Hexagonal Fe6AlGe2 from first principles

Fe6AlGe2 was modelled from Fe6BGe2 (P-62m) by replacing B by Al.

We optimised the atoms and lattice with plane-wave PBEsol in our DFT code, keeping the symmetry. For comparison we relaxed it with the hybrid HSE06 (our DFT code) and the machine-learned potential MACE-MPA-0.

Computing times, on virtual CPUs of a shared AMD EPYC server
Method | k-points | One run
PBEsol (our DFT code) | 6×6×10 | 75 s on 1 CPU
r2SCAN (our DFT code) | 6×6×10 | 75 s on 1 CPU
rMGGAC (VASP) | 6×6×10 | not given
HSE06 (our DFT code) | 6×6×10 | 2.5 min on 16 CPUs
MACE-MPA-0 | n/a | under 1 s on 1 CPU
PBEsol+DMFT (w2dynamics) | 20×8×8 | not given
One run is the wall time to compute the 9-atom cell from scratch, at fixed geometry with those k-points, plus any analysis of its bands, orbitals and charges, which differs between methods. DMFT's k-points and times are for primitive cells, which can have fewer atoms, and one run covers its bands and all the iterations of its loop.

A machine-learned potential finds that this structure, once disturbed, distorts and gains at least 32 meV per atom. HSE06 tends to make a metal's bands too wide and its moments too large, so a GGA is often nearer to measurement. The density of states is a broadened average over interpolated bands, and can be 20% or more from the value at the Fermi level itself. Bulk Fe6AlGe2 was computed with parallel spins. At its relaxed geometry under PBEsol, one antiparallel start ends about 70 meV per magnetic atom higher, and no other order was tried.

data_Fe6AlGe2
_symmetry_space_group_name_H-M 'P-62m'
_symmetry_Int_Tables_number 189
_cell_length_a 6.794
_cell_length_b 6.794
_cell_length_c 2.658
_cell_angle_alpha 90
_cell_angle_beta 90
_cell_angle_gamma 120
loop_
_atom_site_label
_atom_site_fract_x
_atom_site_fract_y
_atom_site_fract_z
Al1 0 0 0.5
Fe1 0 0.6999 0
Fe2 0 0.368 0.5
Ge1 0.3333 0.6667 0

Formation energy (eV/atom): PBEsol gives −0.099, MACE-MPA-0 gives −0.072
Spin moment per atom (μB): PBEsol gives 1.32, HSE06 gives 1.84
Volume per atom (Å³): PBEsol gives 11.81, MACE-MPA-0 gives 12.53
Bulk modulus (GPa): PBEsol gives 171, MACE-MPA-0 gives 151
Density of states at E_F (states/eV per atom): PBEsol gives 0.84, HSE06 gives 0.29

It has no band gap in PBEsol, and the states at the Fermi level are mainly Fe d. It has none in HSE06 either. Dynamical mean-field theory (PBEsol+DMFT in w2dynamics; U = 6.6 eV and J = 0.82 eV on Fe d) describes the paramagnet at 600 K. Such results depend on U and J. The paramagnet is a metal whose quasiparticles are damped, so its mass enhancement is rough. It has a mass enhancement of 2.8 and unscreened d moments of up to 1.4 μB.

At 0 K, r2SCAN in our DFT code finds a vibration that is very soft or unstable.